Relaxed structures from a DFT study of interstitial Cl in GaP (F-43m)

They can include metastable forms and reference structures, such as a clean host or a free molecule. Learned potentials proposed many of the starting structures, and made any amorphous part.

A periodic cell (ClGa27P27, net moment 1 μB), relaxed in HSE06:
55
Lattice="-8.178 0 8.178 0 8.178 8.178 -8.178 8.178 0" pbc="T T T"
Cl -7.897 9.524 2.433
Ga -5.421 2.73 2.711
Ga -8.132 5.464 2.677
Ga -0.651 3.336 3.382
P -6.784 6.859 4.024
P -4.083 4.097 4.088
P -9.771 9.463 4.309
Ga -5.442 5.501 5.396
Ga -8.167 8.176 5.448
Ga -2.864 2.744 5.586
P -6.809 4.136 6.747
P -9.507 6.79 6.788
P -4.051 6.823 6.782
P -6.799 9.547 6.786
P -9.54 12.271 6.804
P -12.344 9.477 6.89
Ga -5.403 2.893 8.127
Ga -5.418 8.189 8.137
Ga -8.168 10.907 8.147
Ga -10.856 2.7 8.166
Ga -8.142 5.469 8.158
Ga -10.855 8.146 8.159
Ga -10.843 13.676 8.167
P -14.585 9.245 9.138
P -9.517 4.111 9.465
P -12.16 6.705 9.482
P -6.777 6.832 9.509
P -9.514 9.53 9.51
P -4.065 9.539 9.521
P -6.783 12.25 9.507
P -12.197 12.314 9.531
P -9.473 15.04 9.508
Ga -13.431 8.059 10.842
Ga -10.852 5.412 10.883
Ga -5.423 5.467 10.869
Ga -8.153 8.176 10.878
Ga -2.725 8.17 10.888
Ga -10.856 10.907 10.87
P -9.508 6.807 12.234
P -12.221 9.534 12.213
P -6.781 9.531 12.234
P -14.911 12.29 12.238
P -9.497 12.282 12.227
P -12.238 14.968 12.232
Ga -5.435 8.145 13.578
Ga -10.862 8.177 13.592
Ga -13.613 10.88 13.58
Ga -8.143 10.903 13.581
Ga -16.338 13.583 13.572
Ga -10.879 13.611 13.604
P -14.932 14.879 14.882
P -9.486 9.535 14.954
P -12.222 12.208 14.951
Ga -8.108 8.06 16.153
Ga -13.581 13.57 16.306

A periodic cell (ClGa27P27, charge +1), relaxed in DD-RSH-CAM:
55
Lattice="-8.178 0 8.178 0 8.178 8.178 -8.178 8.178 0" pbc="T T T"
Cl -7.818 9.376 2.345
Ga -2.709 0.027 2.7
Ga -5.439 2.731 2.724
Ga -2.714 5.41 2.742
Ga -8.133 5.481 2.679
Ga -0.419 3.133 3.144
P -6.775 6.882 4.01
P -4.107 4.09 4.122
P -9.74 9.559 4.292
Ga -5.46 5.529 5.403
Ga -8.151 8.203 5.435
Ga -5.439 10.856 5.436
Ga -8.196 13.582 5.44
Ga -2.908 2.733 5.632
P -6.847 4.171 6.745
P -9.52 6.816 6.769
P -4.063 6.831 6.792
P -6.809 9.544 6.814
P -9.575 12.263 6.834
P -12.399 9.457 6.944
Ga -5.42 2.997 8.143
Ga -5.41 13.545 8.139
Ga -8.161 5.508 8.173
Ga -2.677 5.527 8.188
Ga -10.853 8.145 8.173
Ga -5.426 8.187 8.151
Ga -8.177 10.908 8.166
Ga -2.708 10.857 8.169
P -14.453 9.218 9.002
P -9.557 4.119 9.489
P -12.15 6.677 9.474
P -6.801 6.852 9.528
P -9.526 9.536 9.525
P -4.088 9.543 9.534
P -6.797 12.25 9.523
P -9.462 15.061 9.502
P -12.201 12.349 9.571
Ga -13.391 8.06 10.835
Ga -5.451 5.504 10.886
Ga -8.178 8.18 10.902
Ga -10.86 10.915 10.884
P -12.228 9.546 12.224
P -6.797 9.534 12.248
P -9.496 12.297 12.222
P -12.224 14.994 12.241
P -9.529 6.791 12.257
P -14.94 12.289 12.284
Ga -5.45 8.142 13.577
Ga -10.878 8.182 13.608
Ga -8.159 10.913 13.582
Ga -10.877 13.615 13.598
P -12.216 12.214 14.945
P -14.926 14.849 14.877
P -9.495 9.549 14.958
Ga -8.106 8.058 16.114

A periodic cell (ClGa27P27, charge -1), relaxed in DD-RSH-CAM:
55
Lattice="-8.178 0 8.178 0 8.178 8.178 -8.178 8.178 0" pbc="T T T"
Ga -2.727 2.724 0.026
Ga -5.456 5.451 0.035
Ga -8.178 8.178 0.002
Ga -2.721 0.034 2.724
Ga -0.025 2.723 2.731
Ga -8.144 5.451 2.724
Ga -5.452 8.152 2.729
P -4.089 4.089 4.091
P -6.815 6.816 4.093
P -9.54 9.54 4.093
Ga -5.456 0.035 5.459
Ga -8.156 2.723 5.451
Ga -0.034 5.45 5.459
Ga -10.888 5.483 5.472
Ga -5.455 5.454 5.457
Ga -8.183 8.171 5.454
Ga -2.727 8.154 5.451
Ga -10.902 10.904 5.456
Ga -5.489 10.876 5.49
P -6.816 4.084 6.817
P -9.521 6.826 6.836
P -4.088 6.817 6.817
P -12.264 9.541 6.819
P -6.839 9.504 6.844
P -9.538 12.261 6.823
Ga -2.722 5.451 8.148
Ga -5.452 2.722 8.154
Ga -8.177 5.446 8.181
Ga -10.903 8.17 8.175
Ga -5.452 8.169 8.187
Ga -8.178 10.894 8.18
P -12.261 12.265 9.422
P -9.54 4.085 9.544
P -12.267 6.816 9.543
P -6.831 6.823 9.53
P -14.988 9.543 9.549
P -9.515 9.505 9.518
P -4.09 9.54 9.541
P -6.818 12.261 9.539
P -9.543 14.987 9.547
Ga -10.902 5.454 10.902
Ga -5.466 5.479 10.89
Ga -8.173 8.171 10.907
Ga -10.87 10.876 10.868
Ga -5.454 10.903 10.904
P -9.54 6.815 12.269
P -12.268 9.432 12.268
P -6.816 9.54 12.268
P -15.111 12.267 12.276
Cl -12.267 12.269 12.269
P -9.425 12.268 12.262
P -12.266 15.126 12.271
P -9.547 9.544 14.99
P -14.99 14.986 14.992
P -12.273 12.267 15.114

A periodic cell (ClGa27P27, net moment 1 μB), relaxed in DD-RSH-CAM:
55
Lattice="-8.178 0 8.178 0 8.178 8.178 -8.178 8.178 0" pbc="T T T"
Cl -7.9 9.519 2.436
Ga -5.421 2.731 2.712
Ga -8.132 5.465 2.677
Ga -0.652 3.327 3.383
P -6.784 6.861 4.022
P -4.082 4.098 4.088
P -9.774 9.46 4.312
Ga -5.442 5.503 5.394
Ga -8.163 8.175 5.448
Ga -2.869 2.745 5.591
P -6.814 4.14 6.742
P -9.508 6.791 6.787
P -4.05 6.823 6.781
P -6.799 9.548 6.788
P -9.54 12.272 6.803
P -12.353 9.477 6.898
Ga -5.407 2.906 8.131
Ga -5.417 8.189 8.136
Ga -8.169 10.909 8.147
Ga -10.856 2.698 8.166
Ga -8.141 5.471 8.159
Ga -10.856 8.146 8.159
Ga -10.84 13.679 8.168
P -14.587 9.253 9.141
P -9.508 4.103 9.462
P -12.159 6.702 9.482
P -6.777 6.836 9.509
P -9.513 9.531 9.509
P -4.067 9.54 9.522
P -12.192 12.318 9.535
P -6.784 12.251 9.507
P -9.47 15.043 9.507
Ga -13.432 8.061 10.842
Ga -10.846 5.406 10.882
Ga -5.424 5.469 10.867
Ga -8.154 8.176 10.879
Ga -2.724 8.169 10.884
Ga -10.855 10.905 10.872
P -9.508 6.807 12.234
P -12.223 9.534 12.214
P -6.781 9.531 12.234
P -14.91 12.281 12.229
P -9.496 12.283 12.226
P -12.237 14.968 12.232
Ga -5.435 8.145 13.578
Ga -10.861 8.178 13.591
Ga -13.614 10.878 13.58
Ga -8.145 10.901 13.58
Ga -16.337 13.578 13.566
Ga -10.879 13.609 13.605
P -14.932 14.877 14.88
P -9.486 9.536 14.955
P -12.222 12.206 14.951
Ga -8.107 8.062 16.154
Ga -13.581 13.569 16.306

A periodic cell (ClGa27P27, net moment 1 μB), relaxed in HSE06:
55
Lattice="-8.178 0 8.178 0 8.178 8.178 -8.178 8.178 0" pbc="T T T"
Ga -2.593 0.134 2.692
Ga -2.778 5.42 2.718
Ga -5.492 8.138 2.723
P -4.117 4.053 4.096
P -6.848 6.788 4.099
P -9.48 9.602 4.133
Ga -2.766 8.13 5.44
Ga -5.467 5.433 5.453
Ga -8.199 8.139 5.477
Ga -10.952 10.876 5.474
Ga -0.21 5.38 5.587
Ga -5.503 10.691 5.607
P -6.831 4.066 6.808
P -9.57 6.781 6.82
P -4.107 6.781 6.823
P -12.305 9.501 6.828
P -6.872 9.422 6.943
P -9.646 12.187 6.929
Ga -0.003 8.129 8.126
Ga -2.766 10.893 8.133
Ga -5.468 2.705 8.162
Ga -8.179 5.438 8.169
Ga -5.454 8.119 8.225
Ga -10.929 8.153 8.19
Ga -10.951 13.607 8.218
Ga -5.502 13.581 8.169
Ga -8.228 10.841 8.252
P -9.586 4.086 9.502
P -12.313 6.778 9.523
P -6.891 6.83 9.543
P -15.002 9.494 9.498
P -4.089 9.55 9.531
P -12.264 12.189 9.521
P -9.541 14.994 9.522
P -9.593 9.487 9.607
P -6.853 12.233 9.559
Ga -4.8 6.105 10.284
Ga -8.225 2.682 10.765
Ga -8.213 8.137 10.941
Ga -10.952 10.877 10.936
Ga -5.473 10.877 10.904
Ga -8.212 13.619 10.9
P -9.583 6.752 12.27
P -12.328 9.498 12.28
P -6.849 9.524 12.27
P -9.567 12.244 12.262
Cl -13.978 13.291 12.259
P -12.076 15.223 12.3
P -15.399 11.832 12.617
Ga -5.47 8.176 13.619
Ga -8.21 10.884 13.633
Ga -10.927 13.624 13.603
P -15.018 14.924 14.94
P -9.576 9.501 14.974
P -12.321 12.234 14.958

A periodic cell (ClGa27P27, net moment 1 μB), relaxed in DD-RSH-CAM:
55
Lattice="-8.178 0 8.178 0 8.178 8.178 -8.178 8.178 0" pbc="T T T"
Ga -2.583 0.142 2.692
Ga -2.779 5.42 2.717
Ga -5.492 8.138 2.721
P -4.118 4.053 4.096
P -6.848 6.789 4.098
P -9.468 9.614 4.135
Ga -2.768 8.128 5.438
Ga -2.772 2.7 5.473
Ga -5.467 5.434 5.452
Ga -8.197 8.14 5.476
Ga -0.211 5.378 5.583
Ga -5.505 10.69 5.606
P -6.832 4.065 6.805
P -9.57 6.783 6.818
P -4.107 6.781 6.823
P -12.303 9.502 6.826
P -6.872 9.419 6.949
P -9.647 12.187 6.933
Ga -0.004 8.125 8.122
Ga -2.769 10.889 8.13
Ga -5.467 2.705 8.159
Ga -8.179 5.437 8.165
Ga -5.454 8.11 8.231
Ga -10.928 8.153 8.189
Ga -10.956 13.606 8.223
Ga -5.502 13.581 8.167
Ga -8.227 10.841 8.253
P -9.591 4.089 9.494
P -12.313 6.779 9.521
P -15.001 9.491 9.491
P -4.09 9.548 9.533
P -12.273 12.19 9.53
P -9.542 14.994 9.521
P -6.894 6.82 9.552
P -9.594 9.488 9.607
P -6.852 12.235 9.559
Ga -4.802 6.104 10.301
Ga -8.221 2.688 10.749
Ga -8.213 8.137 10.942
Ga -10.951 10.876 10.938
Ga -5.473 10.876 10.903
Ga -8.212 13.619 10.9
P -9.584 6.752 12.267
P -12.33 9.499 12.279
P -6.849 9.524 12.27
P -9.567 12.245 12.263
Cl -13.971 13.295 12.274
P -12.067 15.23 12.307
P -15.397 11.834 12.608
Ga -5.472 8.175 13.62
Ga -8.212 10.881 13.633
Ga -10.927 13.62 13.606
P -15.019 14.922 14.937
P -9.578 9.499 14.972
P -12.323 12.233 14.957

A periodic cell (ClGa27P27, atomic moments summing to 0.5 μB), relaxed in r2SCAN:
55
Lattice="-8.178 0 8.178 0 8.178 8.178 -8.178 8.178 0" pbc="T T T"
Ga -2.724 2.717 0.013
Ga -8.142 8.18 0.05
Ga -5.4 7.969 2.571
Ga -8.148 5.413 2.738
Ga -2.707 5.412 2.705
Ga -10.881 8.16 2.73
Ga -8.161 10.904 2.755
P -4.063 4.062 4.083
P -6.755 6.775 4.078
P -9.518 9.522 4.097
Ga -8.133 8.152 5.421
Ga -8.139 2.689 5.459
Ga -5.414 5.417 5.457
Ga -0.13 5.583 5.494
Ga -10.879 10.895 5.459
Ga -2.676 8.133 5.571
Ga -6.092 11.553 6.087
P -6.773 4.048 6.824
P -9.484 6.759 6.753
P -12.234 9.509 6.804
P -6.823 9.468 6.832
P -9.551 12.271 6.839
P -4.083 6.781 6.854
Ga -10.854 8.117 8.102
Ga -8.13 10.89 8.135
Ga -5.455 13.575 8.132
Ga -8.148 5.425 8.168
Ga -5.438 8.168 8.194
Ga -13.584 10.863 8.187
Ga -10.907 13.594 8.228
P -12.209 6.696 9.417
P -9.428 9.465 9.421
P -9.509 4.06 9.538
P -6.781 6.782 9.533
P -4.072 9.522 9.55
P -6.802 12.242 9.538
P -14.936 9.517 9.584
P -12.242 12.205 9.589
P -9.515 14.966 9.56
Ga -10.693 10.836 10.751
Ga -8.134 8.156 10.887
Ga -5.441 10.892 10.899
Ga -13.621 13.628 10.921
P -11.861 9.117 11.911
P -9.589 6.862 12.229
P -6.787 9.513 12.261
Cl -13.251 10.565 12.299
P -9.505 12.203 12.26
P -15.187 12.485 12.253
P -12.241 14.973 12.274
Ga -10.87 13.586 13.599
Ga -13.618 16.334 13.635
P -9.507 9.537 15.034
P -12.192 12.287 15.005
P -14.998 15.008 15.013
